Relaxed structures: MgCdTe2

In MgCdTe2, a fraction x of the Mg atoms was replaced by Zn. Every composition used one cell of 8 atoms with 2 of these sites, and the atoms and the lattice relaxed.

MgCdTe2 (Cm), relaxed in PBEsol+D3(BJ) (GPAW):
{"group": "Cm", "cell": {"a": 14.953, "b": 4.517, "c": 7.783, "beta": 100.15}, "sites": [["Cd", "2a", 0.0009, 0.5, 0.5], ["Cd", "2a", 0.2505, 0.5, 0.2479], ["Mg", "2a", 0.2504, 0, 0.7503], ["Mg", "2a", 0.5, 0.5, 0.0004], ["Te", "2a", 0.062, 0.5, 0.1842], ["Te", "2a", 0.0639, 0, 0.6901], ["Te", "2a", 0.3126, 0, 0.4384], ["Te", "2a", 0.3134, 0.5, 0.9335]]}

MgCdTe2 (Cm), relaxed in revPBE0 (our DFT code):
{"group": "Cm", "cell": {"a": 15.378, "b": 4.64, "c": 8.017, "beta": 100.06}, "sites": [["Cd", "2a", 0.0011, 0.5, 0.5004], ["Cd", "2a", 0.25, 0.5, 0.2474], ["Mg", "2a", 0.2509, 0, 0.7509], ["Mg", "2a", 0.4998, 0.5, 0.9993], ["Te", "2a", 0.0609, 0.5, 0.1822], ["Te", "2a", 0.065, 0, 0.692], ["Te", "2a", 0.3122, 0, 0.4399], ["Te", "2a", 0.3138, 0.5, 0.9326]]}

MgZnCd2Te4 (Cm), relaxed in HSE06 (our DFT code):
{"group": "Cm", "cell": {"a": 15.098, "b": 4.541, "c": 7.883, "beta": 99.9}, "sites": [["Cd", "2a", 0.0008, 0.5, 0.4997], ["Cd", "2a", 0.2477, 0.5, 0.2426], ["Mg", "2a", 0.2525, 0, 0.7552], ["Te", "2a", 0.0567, 0.5, 0.1717], ["Te", "2a", 0.0644, 0, 0.7017], ["Te", "2a", 0.3102, 0, 0.4395], ["Te", "2a", 0.3209, 0.5, 0.9356], ["Zn", "2a", 0.0004, 0, 0.9987]]}

MgZnCd2Te4 (Cm), relaxed in PBEsol (our DFT code):
{"group": "Cm", "cell": {"a": 14.964, "b": 4.495, "c": 7.799, "beta": 99.91}, "sites": [["Cd", "2a", 0.0005, 0.5, 0.4989], ["Cd", "2a", 0.2474, 0.5, 0.2419], ["Mg", "2a", 0.2521, 0, 0.7555], ["Te", "2a", 0.0569, 0.5, 0.1712], ["Te", "2a", 0.0632, 0, 0.702], ["Te", "2a", 0.3103, 0, 0.4381], ["Te", "2a", 0.3223, 0.5, 0.9374], ["Zn", "2a", 0.001, 0, 0.9998]]}

MgZnCd2Te4 (Cm), relaxed in PBEsol+D3(BJ) (GPAW):
{"group": "Cm", "cell": {"a": 14.757, "b": 4.428, "c": 7.685, "beta": 99.91}, "sites": [["Cd", "2a", 0.0005, 0.5, 0.4988], ["Cd", "2a", 0.2473, 0.5, 0.2412], ["Mg", "2a", 0.2517, 0, 0.7554], ["Te", "2a", 0.057, 0.5, 0.1717], ["Te", "2a", 0.063, 0, 0.7021], ["Te", "2a", 0.3102, 0, 0.438], ["Te", "2a", 0.3226, 0.5, 0.9369], ["Zn", "2a", 0.0013, 0, 0.0007]]}

MgZnCd2Te4 (Cm), relaxed in revPBE0 (our DFT code):
{"group": "Cm", "cell": {"a": 15.194, "b": 4.569, "c": 7.934, "beta": 99.9}, "sites": [["Cd", "2a", 0.2523, 0, 0.7572], ["Cd", "2a", 0.4992, 0, 0.5002], ["Mg", "2a", 0.2475, 0.5, 0.2449], ["Te", "2a", 0.1792, 0, 0.0644], ["Te", "2a", 0.1898, 0.5, 0.5605], ["Te", "2a", 0.4356, 0.5, 0.2983], ["Te", "2a", 0.4433, 0, 0.8283], ["Zn", "2a", 0.4996, 0.5, 0.0015]]}

ZnCdTe2 (Cm), relaxed in HSE06 (our DFT code):
{"group": "Cm", "cell": {"a": 14.874, "b": 4.478, "c": 7.808, "beta": 99.79}, "sites": [["Cd", "2a", 0.2523, 0, 0.7574], ["Cd", "2a", 0.4975, 0, 0.4965], ["Te", "2a", 0.1836, 0, 0.0751], ["Te", "2a", 0.1905, 0.5, 0.5508], ["Te", "2a", 0.4287, 0.5, 0.2954], ["Te", "2a", 0.4456, 0, 0.8293], ["Zn", "2a", 0.0014, 0, 0.0055], ["Zn", "2a", 0.2468, 0.5, 0.2452]]}

ZnCdTe2 (Cm), relaxed in PBEsol+D3(BJ) (GPAW):
{"group": "Cm", "cell": {"a": 14.478, "b": 4.359, "c": 7.603, "beta": 99.79}, "sites": [["Cd", "2a", 0.2524, 0, 0.7589], ["Cd", "2a", 0.4976, 0, 0.4965], ["Te", "2a", 0.1833, 0, 0.076], ["Te", "2a", 0.1909, 0.5, 0.5504], ["Te", "2a", 0.4283, 0.5, 0.2944], ["Te", "2a", 0.446, 0, 0.8296], ["Zn", "2a", 0.0013, 0, 0.0052], ["Zn", "2a", 0.2466, 0.5, 0.2443]]}

ZnCdTe2 (Cm), relaxed in revPBE0 (our DFT code):
{"group": "Cm", "cell": {"a": 14.97, "b": 4.506, "c": 7.858, "beta": 99.79}, "sites": [["Cd", "2a", 0.2523, 0, 0.7572], ["Cd", "2a", 0.4975, 0, 0.4964], ["Te", "2a", 0.1837, 0, 0.075], ["Te", "2a", 0.1904, 0.5, 0.5509], ["Te", "2a", 0.4288, 0.5, 0.2955], ["Te", "2a", 0.4456, 0, 0.8292], ["Zn", "2a", 0.0014, 0, 0.0055], ["Zn", "2a", 0.2468, 0.5, 0.2454]]}
